Relaxed structures: TaMoN

In TaMoN, a fraction x of the Mo atoms was replaced by W. Every composition used one cell of 12 atoms with 4 of these sites, and the atoms and the lattice relaxed.

Ta4Mo3WN4 (I4mm), relaxed in PBEsol (VASP):
{"group": "I4mm", "cell": {"a": 4.339, "c": 15.548}, "sites": [["Mo", "2a", 0, 0, 0.5488], ["Mo", "4b", 0, 0.5, 0.4512], ["N", "2a", 0, 0, 0.1878], ["N", "2a", 0, 0, 0.688], ["N", "4b", 0, 0.5, 0.3122], ["Ta", "2a", 0, 0, 0.3323], ["Ta", "2a", 0, 0, 0.8324], ["Ta", "4b", 0, 0.5, 0.1678], ["W", "2a", 0, 0, 0.0484]]}

Ta2MoWN2 (P4mm), relaxed in r2SCAN (VASP):
{"group": "P4mm", "cell": {"a": 3.084, "c": 7.841}, "sites": [["Mo", "1a", 0, 0, 0.4024], ["N", "1a", 0, 0, 0.1231], ["N", "1b", 0.5, 0.5, 0.8771], ["Ta", "1a", 0, 0, 0.8335], ["Ta", "1b", 0.5, 0.5, 0.1668], ["W", "1b", 0.5, 0.5, 0.5972]]}

Ta2MoWN2 (P4mm), relaxed in PBEsol (VASP):
{"group": "P4mm", "cell": {"a": 3.07, "c": 7.783}, "sites": [["Mo", "1a", 0, 0, 0.4017], ["N", "1a", 0, 0, 0.1242], ["N", "1b", 0.5, 0.5, 0.8762], ["Ta", "1a", 0, 0, 0.8358], ["Ta", "1b", 0.5, 0.5, 0.1647], ["W", "1b", 0.5, 0.5, 0.5974]]}

Ta4MoW3N4 (I4mm), relaxed in PBEsol (VASP):
{"group": "I4mm", "cell": {"a": 4.343, "c": 15.593}, "sites": [["Mo", "2a", 0, 0, 0.9505], ["N", "2a", 0, 0, 0.3119], ["N", "2a", 0, 0, 0.8118], ["N", "4b", 0, 0.5, 0.1882], ["Ta", "2a", 0, 0, 0.1679], ["Ta", "2a", 0, 0, 0.668], ["Ta", "4b", 0, 0.5, 0.3321], ["W", "2a", 0, 0, 0.4509], ["W", "4b", 0, 0.5, 0.0491]]}

TaWN (P4/nmm), relaxed in r2SCAN (VASP):
{"group": "P4/nmm", "origin": 2, "cell": {"a": 3.086, "c": 7.863}, "sites": [["N", "2c", 0.25, 0.25, 0.1224], ["Ta", "2c", 0.25, 0.25, 0.8337], ["W", "2c", 0.25, 0.25, 0.4015]]}
